Relaxed structures: NbWS3Te

Biaxial strain was applied to NbWS3Te in the (001) plane. Positive strain is tensile. Indices refer to the conventional cell of the ordered crystal (Pm). On the hexagonal axes of the simpler crystal in which Nb and W aren't told apart, (001) is of the type {0001}. The atoms and the rest of the lattice relaxed, so that the only stress is the imposed one.

NbWS3Te (Pm), -1% biaxial strain in the (001) plane, relaxed in PBE+D3(BJ) (VASP):
{"group": "Pm", "cell": {"a": 5.682, "b": 3.272, "c": 12.36, "beta": 90.19}, "sites": [["Nb", "1a", 0.674, 0, 0.7718], ["Nb", "1b", 0.8285, 0.5, 0.2437], ["S", "1a", 0.331, 0, 0.8885], ["S", "1a", 0.6582, 0, 0.1179], ["S", "1a", 0.6603, 0, 0.3697], ["S", "1b", 0.17, 0.5, 0.1197], ["S", "1b", 0.1708, 0.5, 0.3673], ["S", "1b", 0.8396, 0.5, 0.8936], ["Te", "1a", 0.3323, 0, 0.6106], ["Te", "1b", 0.8369, 0.5, 0.604], ["W", "1a", 0.3343, 0, 0.2438], ["W", "1b", 0.164, 0.5, 0.7694]]}

NbWS3Te (Pm), -0.5% biaxial strain in the (001) plane, relaxed in PBE+D3(BJ) (VASP):
{"group": "Pm", "cell": {"a": 5.711, "b": 3.289, "c": 12.333, "beta": 90.33}, "sites": [["Nb", "1a", 0.6785, 0, 0.7713], ["Nb", "1b", 0.8271, 0.5, 0.2436], ["S", "1a", 0.3337, 0, 0.8875], ["S", "1a", 0.656, 0, 0.1181], ["S", "1a", 0.6592, 0, 0.3695], ["S", "1b", 0.1682, 0.5, 0.1198], ["S", "1b", 0.1702, 0.5, 0.3672], ["S", "1b", 0.8411, 0.5, 0.8937], ["Te", "1a", 0.3329, 0, 0.6117], ["Te", "1b", 0.8381, 0.5, 0.6042], ["W", "1a", 0.3327, 0, 0.2438], ["W", "1b", 0.1622, 0.5, 0.7696]]}

NbWS3Te (Pm), +0.5% biaxial strain in the (001) plane, relaxed in PBE+D3(BJ) (VASP):
{"group": "Pm", "cell": {"a": 5.768, "b": 3.322, "c": 12.293, "beta": 90.17}, "sites": [["Nb", "1a", 0.6792, 0, 0.7712], ["Nb", "1b", 0.8283, 0.5, 0.2433], ["S", "1a", 0.3319, 0, 0.8866], ["S", "1a", 0.6576, 0, 0.1184], ["S", "1a", 0.6596, 0, 0.3687], ["S", "1b", 0.1709, 0.5, 0.1201], ["S", "1b", 0.1712, 0.5, 0.3663], ["S", "1b", 0.8392, 0.5, 0.8934], ["Te", "1a", 0.3319, 0, 0.6131], ["Te", "1b", 0.8376, 0.5, 0.6055], ["W", "1a", 0.3342, 0, 0.2435], ["W", "1b", 0.1583, 0.5, 0.77]]}

NbWS3Te (Pm), +1% biaxial strain in the (001) plane, relaxed in PBE+D3(BJ) (VASP):
{"group": "Pm", "cell": {"a": 5.797, "b": 3.338, "c": 12.276, "beta": 90.13}, "sites": [["Nb", "1a", 0.679, 0, 0.7713], ["Nb", "1b", 0.8285, 0.5, 0.2432], ["S", "1a", 0.3313, 0, 0.8862], ["S", "1a", 0.6579, 0, 0.1187], ["S", "1a", 0.6596, 0, 0.3683], ["S", "1b", 0.1714, 0.5, 0.3659], ["S", "1b", 0.1716, 0.5, 0.1203], ["S", "1b", 0.839, 0.5, 0.893], ["Te", "1a", 0.3317, 0, 0.6136], ["Te", "1b", 0.8375, 0.5, 0.6061], ["W", "1a", 0.3346, 0, 0.2434], ["W", "1b", 0.1579, 0.5, 0.7701]]}

NbWS3Te (Pm), +1% biaxial strain in the (001) plane, other dimensions held, relaxed in PBE+D3(BJ) (VASP):
{"group": "Pm", "cell": {"a": 5.797, "b": 3.338, "c": 12.312, "beta": 90.07}, "sites": [["Nb", "1a", 0.6785, 0, 0.7712], ["Nb", "1b", 0.8291, 0.5, 0.2433], ["S", "1a", 0.3305, 0, 0.8858], ["S", "1a", 0.6588, 0, 0.119], ["S", "1a", 0.66, 0, 0.368], ["S", "1b", 0.1719, 0.5, 0.3657], ["S", "1b", 0.1724, 0.5, 0.1206], ["S", "1b", 0.8379, 0.5, 0.8926], ["Te", "1a", 0.3314, 0, 0.6139], ["Te", "1b", 0.8372, 0.5, 0.6063], ["W", "1a", 0.3352, 0, 0.2435], ["W", "1b", 0.1571, 0.5, 0.77]]}
